Crystal record: Y3CoNi2 (P4/mmm)

This crystal was derived from Y3RuNi2 (P4/mmm) by replacing Ru by Pt, then replacing Pt by Co.

We optimised the atoms and lattice with plane-wave r2SCAN in our DFT code, keeping the symmetry. We then ran PBEsol+SOC (VASP) on the result. For comparison we relaxed it with the hybrid HSE06 (our DFT code) and PBEsol (our DFT code).

Computing times, on virtual CPUs of a shared Intel Xeon server
Method | k-points | One run
r2SCAN (our DFT code) | 11×11×4 | 2.3 min on 2 CPUs
PBEsol (our DFT code) | 11×11×4 | 3.3 min on 2 CPUs
PBEsol+SOC (VASP) | 11×11×4 | not given
r2SCAN (our DFT code, second run) | 11×11×4 | 2 min on 2 CPUs
HSE06 (our DFT code) | 9×9×3 | 2.1 min on 8 CPUs
One run is the wall time to compute the 6-atom cell from scratch, at fixed geometry with those k-points, plus any analysis of its bands, orbitals and charges, which differs between methods.

r2SCAN tends to overstate a metal's moments. HSE06 tends to make a metal's bands too wide and its moments too large, so a GGA is often nearer to measurement. The density of states is a broadened average over interpolated bands, and can be 20% or more from the value at the Fermi level itself. Bulk Y3CoNi2 was computed with parallel spins. At its relaxed geometry under PBEsol, one antiparallel start ends within 15 meV per magnetic atom, so the true order is left open. That test may not hold for r2SCAN, which finds much larger moments.

The crystal is tetragonal, P4/mmm (No. 123), with a = 3.398 Å, c = 10.036 Å. Its sites are Ni 2h (1/2, 1/2, 0.1628); Y 1a (0, 0, 0), 2g (0, 0, 0.3327); Co 1d (1/2, 1/2, 1/2).

Formation energy (eV/atom): r2SCAN gives −0.268, HSE06 gives −0.405, PBEsol gives −0.275
Spin moment per atom (μB): r2SCAN gives 0.19, HSE06 gives 0.26, PBEsol gives 0.07, PBEsol+SOC gives 0.08
Volume per atom (Å³): r2SCAN gives 19.31, HSE06 gives 20.26, PBEsol gives 18.29
Bulk modulus (GPa): PBEsol gives 94
Density of states at E_F (states/eV per atom): r2SCAN gives 0.55, HSE06 gives 0.46, PBEsol gives 0.58, PBEsol+SOC gives 0.65
Shear modulus (GPa): PBEsol gives 39
Debye temperature from elasticity (K): PBEsol gives 306

It has no band gap in r2SCAN, and the states at the Fermi level are mainly Y d and Ni d. It has none in HSE06 either.

At 0 K, r2SCAN finds no imaginary vibration at the zone centre.